Relaxed structures: TiAgIn

Films of TiAgIn with (11-20) faces were cut to different thicknesses. Each has the bulk's composition, and bare surfaces. The in-plane lattice was held at the bulk's, and all atoms relaxed.

TiAgIn (P63/mmc), relaxed in PBEsol:
{"group": "P6_3/mmc", "cell": {"a": 4.639, "c": 5.835}, "sites": [["Ag", "2c", "1/3", "2/3", 0.25], ["In", "2d", "1/3", "2/3", 0.75], ["Ti", "2a", 0, 0, 0]]}

TiAgIn (P63/mmc), relaxed in r2SCAN+D3(BJ):
{"group": "P6_3/mmc", "cell": {"a": 4.646, "c": 5.851}, "sites": [["Ag", "2c", "1/3", "2/3", 0.25], ["In", "2d", "1/3", "2/3", 0.75], ["Ti", "2a", 0, 0, 0]]}

The (11-20) surface of TiAgIn (P63/mmc), 4.6 Å film, relaxed in r2SCAN:
12
Lattice="5.9003 0 0 0 8.0948 0 0 0 15.3212" pbc="T T F"
Ag 4.425 1.597 6.244
In 1.475 1.687 6.213
In 4.425 6.408 6.213
Ag 1.475 6.498 6.244
Ti 0 4.047 7.208
Ti 2.95 4.047 7.208
Ti 0 0 8.114
Ti 2.95 0 8.114
In 4.425 2.361 9.108
Ag 1.475 2.451 9.077
Ag 4.425 5.644 9.077
In 1.475 5.734 9.108

The (11-20) surface of TiAgIn (P63/mmc), 4.6 Å film, relaxed in PBEsol:
12
Lattice="5.8345 0 0 0 8.0348 0 0 0 15.3212" pbc="T T F"
In 1.459 1.632 6.214
In 4.376 6.402 6.214
Ag 4.376 1.566 6.291
Ag 1.459 6.469 6.291
Ti 0 4.017 7.155
Ti 2.917 4.017 7.155
Ti 0 0 8.166
Ti 2.917 0 8.166
Ag 1.459 2.452 9.03
Ag 4.376 5.583 9.03
In 4.376 2.385 9.107
In 1.459 5.65 9.107

The (11-20) surface of TiAgIn (P63/mmc), 4.6 Å film, relaxed in r2SCAN+D3(BJ):
12
Lattice="5.851 0 0 0 8.0469 0 0 0 15.3212" pbc="T T F"
Ag 4.388 1.58 6.247
In 1.463 1.663 6.201
In 4.388 6.384 6.201
Ag 1.463 6.467 6.247
Ti 0 4.023 7.188
Ti 2.925 4.023 7.188
Ti 0 0 8.133
Ti 2.925 0 8.133
Ag 1.463 2.443 9.075
In 4.388 2.361 9.12
Ag 4.388 5.604 9.075
In 1.463 5.686 9.12

The (11-20) surface of TiAgIn (P63/mmc), 7.0 Å film, relaxed in r2SCAN:
18
Lattice="5.9003 0 0 0 8.0948 0 0 0 17.6423" pbc="T T F"
In 1.475 1.461 6.27
In 4.425 6.634 6.27
Ag 4.425 1.347 6.38
Ag 1.475 6.748 6.38
Ti 0 4.047 6.67
Ti 2.95 4.047 6.67
Ti 0 0 8.821
Ti 2.95 0 8.821
Ag 1.475 2.627 8.821
In 4.425 2.628 8.821
In 1.475 5.467 8.821
Ag 4.425 5.468 8.821
Ti 0 4.047 10.972
Ti 2.95 4.047 10.972
Ag 4.425 1.347 11.262
Ag 1.475 6.748 11.262
In 1.475 1.461 11.372
In 4.425 6.634 11.372

The (11-20) surface of TiAgIn (P63/mmc), 7.0 Å film, relaxed in PBEsol:
18
Lattice="5.8345 0 0 0 8.0348 0 0 0 17.6423" pbc="T T F"
In 1.459 1.443 6.275
In 4.376 6.591 6.275
Ag 4.376 1.344 6.409
Ag 1.459 6.691 6.409
Ti 0 4.017 6.691
Ti 2.917 4.017 6.691
Ti 0 0 8.821
Ti 2.917 0 8.821
Ag 1.459 2.598 8.821
In 4.376 2.615 8.821
In 1.459 5.42 8.821
Ag 4.376 5.437 8.821
Ti 0 4.017 10.951
Ti 2.917 4.017 10.951
Ag 4.376 1.344 11.234
Ag 1.459 6.691 11.234
In 1.459 1.443 11.367
In 4.376 6.591 11.367

The (11-20) surface of TiAgIn (P63/mmc), 7.0 Å film, relaxed in r2SCAN+D3(BJ):
18
Lattice="5.851 0 0 0 8.0469 0 0 0 17.6423" pbc="T T F"
In 1.463 1.447 6.266
In 4.388 6.6 6.266
Ag 4.388 1.348 6.379
Ag 1.463 6.699 6.379
Ti 0 4.023 6.664
Ti 2.925 4.023 6.664
Ti 0 0 8.821
Ti 2.925 0 8.821
Ag 1.463 2.606 8.821
In 4.388 2.614 8.821
In 1.463 5.433 8.821
Ag 4.388 5.441 8.821
Ti 0 4.023 10.978
Ti 2.925 4.023 10.978
Ag 4.388 1.348 11.263
Ag 1.463 6.699 11.263
In 1.463 1.447 11.376
In 4.388 6.6 11.376

The (11-20) surface of TiAgIn (P63/mmc), 9.3 Å film, relaxed in r2SCAN:
24
Lattice="5.9003 0 0 0 8.0948 0 0 0 19.9635" pbc="T T F"
In 1.475 1.482 6.249
In 4.425 6.613 6.249
Ag 4.425 1.385 6.361
Ag 1.475 6.71 6.361
Ti 0 4.047 6.634
Ti 2.95 4.047 6.634
Ti 0 0 8.612
Ti 2.95 0 8.612
Ag 1.475 2.675 8.811
In 4.425 2.689 8.84
In 1.475 5.405 8.84
Ag 4.425 5.42 8.811
In 1.475 1.358 11.124
In 4.425 6.737 11.124
Ag 4.425 1.372 11.153
Ag 1.475 6.722 11.153
Ti 0 4.047 11.351
Ti 2.95 4.047 11.351
Ti 0 0 13.329
Ti 2.95 0 13.329
Ag 1.475 2.662 13.603
Ag 4.425 5.433 13.603
In 4.425 2.565 13.714
In 1.475 5.53 13.714

The (11-20) surface of TiAgIn (P63/mmc), 9.3 Å film, relaxed in PBEsol:
24
Lattice="5.8345 0 0 0 8.0348 0 0 0 19.9635" pbc="T T F"
In 1.459 1.456 6.269
In 4.376 6.578 6.269
Ag 4.376 1.384 6.403
Ag 1.459 6.651 6.403
Ti 0 4.017 6.656
Ti 2.917 4.017 6.656
Ti 0 0 8.635
Ti 2.917 0 8.635
Ag 1.459 2.65 8.809
Ag 4.376 5.385 8.809
In 4.376 2.673 8.853
In 1.459 5.362 8.853
In 1.459 1.344 11.111
In 4.376 6.691 11.111
Ag 4.376 1.367 11.154
Ag 1.459 6.667 11.154
Ti 0 4.017 11.328
Ti 2.917 4.017 11.328
Ti 0 0 13.307
Ti 2.917 0 13.307
Ag 1.459 2.634 13.56
Ag 4.376 5.401 13.56
In 4.376 2.561 13.695
In 1.459 5.474 13.695

The (11-20) surface of TiAgIn (P63/mmc), 9.3 Å film, relaxed in r2SCAN+D3(BJ):
24
Lattice="5.851 0 0 0 8.0469 0 0 0 19.9635" pbc="T T F"
In 1.463 1.464 6.251
In 4.388 6.582 6.251
Ag 4.388 1.382 6.369
Ag 1.463 6.665 6.369
Ti 0 4.023 6.635
Ti 2.925 4.023 6.635
Ti 0 0 8.63
Ti 2.925 0 8.63
Ag 1.463 2.654 8.809
In 4.388 2.674 8.844
In 1.463 5.373 8.844
Ag 4.388 5.393 8.809
In 1.463 1.35 11.12
In 4.388 6.697 11.12
Ag 4.388 1.369 11.154
Ag 1.463 6.678 11.154
Ti 0 4.023 11.333
Ti 2.925 4.023 11.333
Ti 0 0 13.328
Ti 2.925 0 13.328
Ag 1.463 2.642 13.594
Ag 4.388 5.405 13.594
In 4.388 2.559 13.712
In 1.463 5.488 13.712
